Relaxed structures: In2GaAsSb2

In In2GaAsSb2, every As atom was replaced by N or P. Each began in the structure of In2GaAsSb2, and the atoms and the lattice relaxed within its symmetry.

In2GaAsSb2 (P-4m2), relaxed in SOGGA11 (VASP):
{"group": "P-4m2", "cell": {"a": 4.444, "c": 18.917}, "sites": [["As", "2e", 0, 0, 0.3291], ["Ga", "2g", 0, 0.5, 0.0792], ["In", "2g", 0, 0.5, 0.4081], ["In", "2g", 0, 0.5, 0.7497], ["Sb", "1a", 0, 0, 0], ["Sb", "1c", 0.5, 0.5, 0.5], ["Sb", "2f", 0.5, 0.5, 0.1577]]}

In2GaNSb2 (P-4m2), relaxed in PBEsol (our DFT code):
{"group": "P-4m2", "cell": {"a": 4.088, "c": 18.076}, "sites": [["Ga", "2g", 0, 0.5, 0.09], ["In", "2g", 0, 0.5, 0.3954], ["In", "2g", 0, 0.5, 0.7151], ["N", "2e", 0, 0, 0.3393], ["Sb", "1a", 0, 0, 0], ["Sb", "1c", 0.5, 0.5, 0.5], ["Sb", "2f", 0.5, 0.5, 0.1774]]}

In2GaPSb2 (P-4m2), relaxed in PBEsol (our DFT code):
{"group": "P-4m2", "cell": {"a": 4.357, "c": 18.557}, "sites": [["Ga", "2g", 0, 0.5, 0.0818], ["In", "2g", 0, 0.5, 0.4074], ["In", "2g", 0, 0.5, 0.7438], ["P", "2e", 0, 0, 0.3317], ["Sb", "1a", 0, 0, 0], ["Sb", "1c", 0.5, 0.5, 0.5], ["Sb", "2f", 0.5, 0.5, 0.1627]]}

In2GaPSb2 (P-4m2), relaxed in AM05 (VASP):
{"group": "P-4m2", "cell": {"a": 4.368, "c": 18.608}, "sites": [["Ga", "2g", 0, 0.5, 0.0818], ["In", "2g", 0, 0.5, 0.4075], ["In", "2g", 0, 0.5, 0.7439], ["P", "2e", 0, 0, 0.3317], ["Sb", "1a", 0, 0, 0], ["Sb", "1c", 0.5, 0.5, 0.5], ["Sb", "2f", 0.5, 0.5, 0.1628]]}

In2GaPSb2 (P-4m2), relaxed in SOGGA11 (VASP):
{"group": "P-4m2", "cell": {"a": 4.402, "c": 18.697}, "sites": [["Ga", "2g", 0, 0.5, 0.0807], ["In", "2g", 0, 0.5, 0.4062], ["In", "2g", 0, 0.5, 0.7443], ["P", "2e", 0, 0, 0.3308], ["Sb", "1a", 0, 0, 0], ["Sb", "1c", 0.5, 0.5, 0.5], ["Sb", "2f", 0.5, 0.5, 0.161]]}

In2GaPSb2 (P-4m2), held on the lattice of In2GaAsSb2, relaxed in r2SCAN (our DFT code):
{"group": "P-4m2", "cell": {"a": 4.432, "c": 18.829}, "sites": [["Ga", "2g", 0, 0.5, 0.0818], ["In", "2g", 0, 0.5, 0.4077], ["In", "2g", 0, 0.5, 0.7441], ["P", "2e", 0, 0, 0.3316], ["Sb", "1a", 0, 0, 0], ["Sb", "1c", 0.5, 0.5, 0.5], ["Sb", "2f", 0.5, 0.5, 0.1626]]}

In2GaPSb2 (P-4m2), held on the lattice of In2GaAsSb2, relaxed in PBEsol (our DFT code):
{"group": "P-4m2", "cell": {"a": 4.414, "c": 18.725}, "sites": [["Ga", "2g", 0, 0.5, 0.0819], ["In", "2g", 0, 0.5, 0.4076], ["In", "2g", 0, 0.5, 0.7438], ["P", "2e", 0, 0, 0.3318], ["Sb", "1a", 0, 0, 0], ["Sb", "1c", 0.5, 0.5, 0.5], ["Sb", "2f", 0.5, 0.5, 0.1629]]}
